Computed properties of KAlSe2 (R-3m)

This crystal was built from NaAlSe2 (R-3m) by replacing Na by K.

Method
Structure relaxed by r2SCAN in the program VASP. Also run on that structure: the hybrid HSE06 (VASP).

Computing times, on virtual CPUs of a shared Intel Xeon server
Method | k-points | One run
r2SCAN (VASP) | 8×8×8 | 2 min on 1 CPU
SCAN (VASP) | 8×8×8 | 1.9 min on 1 CPU
LC-ωPBE (VASP) | 5×5×5 | 2.5 min on 8 CPUs
HSE06 (VASP) | 5×5×5 | 2.1 min on 8 CPUs
RPA@r2SCAN (VASP) | n/a | 30 min on 16 CPUs
One run is the wall time to compute the 4-atom cell from scratch, at fixed geometry with those k-points, plus any analysis of its bands, orbitals and charges, which differs between methods. The RPA's time for a cell covers about twenty starts of its program, on the primitive cell and several k-meshes, which count as one run.

For the thermal conductivity, force constants were fitted to randomly displaced supercells, with k-meshes of their own, for the phonons' Boltzmann equation with three-phonon, four-phonon and isotope scattering. The crystal is perfect, ordered and at its 0 K volume, and conduction and scattering by electrons are left out. With r2SCAN or PBEsol, half of about 90 measured crystals came within a fifth and nine in ten within a factor of 2, not counting the softest and most anharmonic, for which no value is given. Heat that tunnels between modes is added, by Wigner's formula. Where no program gave Born charges under r2SCAN, PBEsol's were used, which in eleven tests changed a value by up to 4%. A learned potential lacks long-range dipole forces, and is typically 10 to 25% from DFT.

Structure
The crystal is trigonal (R-3m). Its primitive cell in extended XYZ format, in Å:
4
Lattice="-3.8184 0 0 1.9092 -3.3068 0 1.9092 1.1023 7.546" pbc="T T T"
K 0 0 0
Al 1.909 -1.102 3.773
Se 0 0 5.156
Se 0 -2.205 2.39

Properties
Method | Band gap (eV) | Formation energy (eV/atom) | Volume per atom (Å³) | Mean lattice thermal conductivity at 300 K (W/(m K))
r2SCAN | 2.37 | −1.186 | 23.82 | 3.20
HSE06 | 2.71 | n/a | n/a | n/a

In r2SCAN the gap is indirect; the valence edge is mainly Se p; the conduction edge is mainly Al s and Se p. LC-ωPBE typically makes a semiconductor's gap 4.5 eV too wide. The hybrid LC-ωPBE in the program VASP disagrees on the band gap, giving 7.53 eV.

Stability
At 0 K, r2SCAN finds no imaginary vibration at the zone centre. The RPA's numerical error is about 5 meV per atom in a crystal with a clear gap and 15 in one without, or at times three times that, so it doesn't resolve smaller differences. In RPA@r2SCAN (VASP), at the r2SCAN geometry, this crystal's formation energy from the elements is −1.256 eV/atom.